Relaxed structures: Ca6SnSiO2

Biaxial strain was applied to Ca6SnSiO2 in the (110) plane. Positive strain is tensile. Indices refer to the conventional cell of the ordered crystal (P4/mmm). On the cubic axes of the simpler crystal in which Si and Sn aren't told apart, (110) is of the type {100}. The atoms and the rest of the lattice relaxed, so that the only stress is the imposed one.

Ca6SnSiO2 (P4/mmm), relaxed in SOGGA11 (VASP):
{"group": "P4/mmm", "cell": {"a": 6.922, "c": 4.888}, "sites": [["Ca", "2f", 0, 0.5, 0], ["Ca", "4k", 0.2467, 0.2467, 0.5], ["O", "2e", 0, 0.5, 0.5], ["Si", "1a", 0, 0, 0], ["Sn", "1c", 0.5, 0.5, 0]]}

Ca6SnSiO2 (P4/mmm), relaxed in PBEsol+D3 (SIESTA):
{"group": "P4/mmm", "cell": {"a": 6.636, "c": 4.685}, "sites": [["Ca", "2f", 0, 0.5, 0], ["Ca", "4k", 0.2458, 0.2458, 0.5], ["O", "2e", 0, 0.5, 0.5], ["Si", "1a", 0, 0, 0], ["Sn", "1c", 0.5, 0.5, 0]]}

Ca6SnSiO2 (P4/mmm), -2.4% biaxial strain in the (110) plane, relaxed in r2SCAN (VASP):
{"group": "Cmmm", "cell": {"a": 9.309, "b": 9.648, "c": 4.648}, "sites": [["Ca", "4e", 0.25, 0.25, 0], ["Ca", "4h", 0.2425, 0, 0.5], ["Ca", "4j", 0, 0.2488, 0.5], ["O", "4f", 0.25, 0.25, 0.5], ["Si", "2a", 0, 0, 0], ["Sn", "2b", 0, 0.5, 0]]}

Ca6SnSiO2 (P4/mmm), -2.4% biaxial strain in the (110) plane, relaxed in PBEsol (VASP):
{"group": "Cmmm", "cell": {"a": 9.223, "b": 9.562, "c": 4.602}, "sites": [["Ca", "4e", 0.25, 0.25, 0], ["Ca", "4h", 0.243, 0, 0.5], ["Ca", "4j", 0, 0.2481, 0.5], ["O", "4f", 0.25, 0.25, 0.5], ["Si", "2a", 0, 0, 0], ["Sn", "2b", 0, 0.5, 0]]}

Ca6SnSiO2 (P4/mmm), -2.4% biaxial strain in the (110) plane, relaxed in SOGGA11 (VASP):
{"group": "Cmmm", "cell": {"a": 9.554, "b": 9.906, "c": 4.771}, "sites": [["Ca", "4e", 0.25, 0.25, 0], ["Ca", "4h", 0.2396, 0, 0.5], ["Ca", "4j", 0, 0.2532, 0.5], ["O", "4f", 0.25, 0.25, 0.5], ["Si", "2a", 0, 0, 0], ["Sn", "2b", 0, 0.5, 0]]}

Ca6SnSiO2 (P4/mmm), -2.4% biaxial strain in the (110) plane, relaxed in PBEsol+D3 (SIESTA):
{"group": "Cmmm", "cell": {"a": 9.16, "b": 9.481, "c": 4.572}, "sites": [["Ca", "4e", 0.25, 0.25, 0], ["Ca", "4h", 0.2438, 0, 0.5], ["Ca", "4j", 0, 0.2469, 0.5], ["O", "4f", 0.25, 0.25, 0.5], ["Si", "2a", 0, 0, 0], ["Sn", "2b", 0, 0.5, 0]]}

Ca6SnSiO2 (P4/mmm), -1.2% biaxial strain in the (110) plane, relaxed in r2SCAN (VASP):
{"group": "Cmmm", "cell": {"a": 9.423, "b": 9.591, "c": 4.706}, "sites": [["Ca", "4e", 0.25, 0.25, 0], ["Ca", "4h", 0.2439, 0, 0.5], ["Ca", "4j", 0, 0.2479, 0.5], ["O", "4f", 0.25, 0.25, 0.5], ["Si", "2a", 0, 0, 0], ["Sn", "2b", 0, 0.5, 0]]}

Ca6SnSiO2 (P4/mmm), -1.2% biaxial strain in the (110) plane, relaxed in PBEsol (VASP):
{"group": "Cmmm", "cell": {"a": 9.336, "b": 9.507, "c": 4.659}, "sites": [["Ca", "4e", 0.25, 0.25, 0], ["Ca", "4h", 0.2443, 0, 0.5], ["Ca", "4j", 0, 0.2472, 0.5], ["O", "4f", 0.25, 0.25, 0.5], ["Si", "2a", 0, 0, 0], ["Sn", "2b", 0, 0.5, 0]]}

Ca6SnSiO2 (P4/mmm), -1.2% biaxial strain in the (110) plane, relaxed in SOGGA11 (VASP):
{"group": "Cmmm", "cell": {"a": 9.671, "b": 9.847, "c": 4.829}, "sites": [["Ca", "4e", 0.25, 0.25, 0], ["Ca", "4h", 0.2421, 0, 0.5], ["Ca", "4j", 0, 0.251, 0.5], ["O", "4f", 0.25, 0.25, 0.5], ["Si", "2a", 0, 0, 0], ["Sn", "2b", 0, 0.5, 0]]}

Ca6SnSiO2 (P4/mmm), -1.2% biaxial strain in the (110) plane, relaxed in PBEsol+D3 (SIESTA):
{"group": "Cmmm", "cell": {"a": 9.273, "b": 9.434, "c": 4.628}, "sites": [["Ca", "4e", 0.25, 0.25, 0], ["Ca", "4h", 0.2446, 0, 0.5], ["Ca", "4j", 0, 0.2465, 0.5], ["O", "4f", 0.25, 0.25, 0.5], ["Si", "2a", 0, 0, 0], ["Sn", "2b", 0, 0.5, 0]]}

Ca6SnSiO2 (P4/mmm), +1.2% biaxial strain in the (110) plane, relaxed in r2SCAN (VASP):
{"group": "Cmmm", "cell": {"a": 9.487, "b": 9.652, "c": 4.82}, "sites": [["Ca", "4e", 0.25, 0.25, 0], ["Ca", "4h", 0.2436, 0, 0.5], ["Ca", "4j", 0, 0.2491, 0.5], ["O", "4f", 0.25, 0.25, 0.5], ["Si", "2a", 0, 0, 0], ["Sn", "2b", 0, 0.5, 0]]}

Ca6SnSiO2 (P4/mmm), +1.2% biaxial strain in the (110) plane, relaxed in PBEsol (VASP):
{"group": "Cmmm", "cell": {"a": 9.393, "b": 9.563, "c": 4.772}, "sites": [["Ca", "4e", 0.25, 0.25, 0], ["Ca", "4h", 0.244, 0, 0.5], ["Ca", "4j", 0, 0.2484, 0.5], ["O", "4f", 0.25, 0.25, 0.5], ["Si", "2a", 0, 0, 0], ["Sn", "2b", 0, 0.5, 0]]}

Ca6SnSiO2 (P4/mmm), +1.2% biaxial strain in the (110) plane, relaxed in SOGGA11 (VASP):
{"group": "Cmmm", "cell": {"a": 9.732, "b": 9.906, "c": 4.947}, "sites": [["Ca", "4e", 0.25, 0.25, 0], ["Ca", "4h", 0.2401, 0, 0.5], ["Ca", "4j", 0, 0.2539, 0.5], ["O", "4f", 0.25, 0.25, 0.5], ["Si", "2a", 0, 0, 0], ["Sn", "2b", 0, 0.5, 0]]}

Ca6SnSiO2 (P4/mmm), +1.2% biaxial strain in the (110) plane, relaxed in PBEsol+D3 (SIESTA):
{"group": "Cmmm", "cell": {"a": 9.339, "b": 9.498, "c": 4.741}, "sites": [["Ca", "4e", 0.25, 0.25, 0], ["Ca", "4h", 0.2447, 0, 0.5], ["Ca", "4j", 0, 0.2473, 0.5], ["O", "4f", 0.25, 0.25, 0.5], ["Si", "2a", 0, 0, 0], ["Sn", "2b", 0, 0.5, 0]]}

Ca6SnSiO2 (P4/mmm), +2.4% biaxial strain in the (110) plane, relaxed in r2SCAN (VASP):
{"group": "Cmmm", "cell": {"a": 9.43, "b": 9.766, "c": 4.877}, "sites": [["Ca", "4e", 0.25, 0.25, 0], ["Ca", "4h", 0.24, 0, 0.5], ["Ca", "4j", 0, 0.2532, 0.5], ["O", "4f", 0.25, 0.25, 0.5], ["Si", "2a", 0, 0, 0], ["Sn", "2b", 0, 0.5, 0]]}

Ca6SnSiO2 (P4/mmm), +2.4% biaxial strain in the (110) plane, relaxed in PBEsol (VASP):
{"group": "Cmmm", "cell": {"a": 9.341, "b": 9.676, "c": 4.829}, "sites": [["Ca", "4e", 0.25, 0.25, 0], ["Ca", "4h", 0.2413, 0, 0.5], ["Ca", "4j", 0, 0.2516, 0.5], ["O", "4f", 0.25, 0.25, 0.5], ["Si", "2a", 0, 0, 0], ["Sn", "2b", 0, 0.5, 0]]}

Ca6SnSiO2 (P4/mmm), +2.4% biaxial strain in the (110) plane, relaxed in SOGGA11 (VASP):
{"group": "Cmmm", "cell": {"a": 9.674, "b": 10.024, "c": 5.005}, "sites": [["Ca", "4e", 0.25, 0.25, 0], ["Ca", "4h", 0.2296, 0, 0.5], ["Ca", "4j", 0, 0.2646, 0.5], ["O", "4f", 0.25, 0.25, 0.5], ["Si", "2a", 0, 0, 0], ["Sn", "2b", 0, 0.5, 0]]}

Ca6SnSiO2 (P4/mmm), +2.4% biaxial strain in the (110) plane, relaxed in PBEsol+D3 (SIESTA):
{"group": "Cmmm", "cell": {"a": 9.294, "b": 9.61, "c": 4.797}, "sites": [["Ca", "4e", 0.25, 0.25, 0], ["Ca", "4h", 0.2432, 0, 0.5], ["Ca", "4j", 0, 0.2493, 0.5], ["O", "4f", 0.25, 0.25, 0.5], ["Si", "2a", 0, 0, 0], ["Sn", "2b", 0, 0.5, 0]]}

Ca6SnSiO2 (P4/mmm), +2.4% biaxial strain in the (110) plane, other dimensions held, relaxed in r2SCAN (VASP):
{"group": "Cmmm", "cell": {"a": 9.537, "b": 9.766, "c": 4.877}, "sites": [["Ca", "4e", 0.25, 0.25, 0], ["Ca", "4h", 0.2414, 0, 0.5], ["Ca", "4j", 0, 0.2517, 0.5], ["O", "4f", 0.25, 0.25, 0.5], ["Si", "2a", 0, 0, 0], ["Sn", "2b", 0, 0.5, 0]]}

Ca6SnSiO2 (P4/mmm), +2.4% biaxial strain in the (110) plane, other dimensions held, relaxed in PBEsol (VASP):
{"group": "Cmmm", "cell": {"a": 9.449, "b": 9.676, "c": 4.829}, "sites": [["Ca", "4e", 0.25, 0.25, 0], ["Ca", "4h", 0.2426, 0, 0.5], ["Ca", "4j", 0, 0.2503, 0.5], ["O", "4f", 0.25, 0.25, 0.5], ["Si", "2a", 0, 0, 0], ["Sn", "2b", 0, 0.5, 0]]}

Ca6SnSiO2 (P4/mmm), +2.4% biaxial strain in the (110) plane, other dimensions held, relaxed in SOGGA11 (VASP):
{"group": "Cmmm", "cell": {"a": 9.789, "b": 10.024, "c": 5.005}, "sites": [["Ca", "4e", 0.25, 0.25, 0], ["Ca", "4h", 0.2305, 0, 0.5], ["Ca", "4j", 0, 0.2637, 0.5], ["O", "4f", 0.25, 0.25, 0.5], ["Si", "2a", 0, 0, 0], ["Sn", "2b", 0, 0.5, 0]]}

Ca6SnSiO2 (P4/mmm), +2.4% biaxial strain in the (110) plane, other dimensions held, relaxed in PBEsol+D3 (SIESTA):
{"group": "Cmmm", "cell": {"a": 9.385, "b": 9.61, "c": 4.797}, "sites": [["Ca", "4e", 0.25, 0.25, 0], ["Ca", "4h", 0.244, 0, 0.5], ["Ca", "4j", 0, 0.2484, 0.5], ["O", "4f", 0.25, 0.25, 0.5], ["Si", "2a", 0, 0, 0], ["Sn", "2b", 0, 0.5, 0]]}
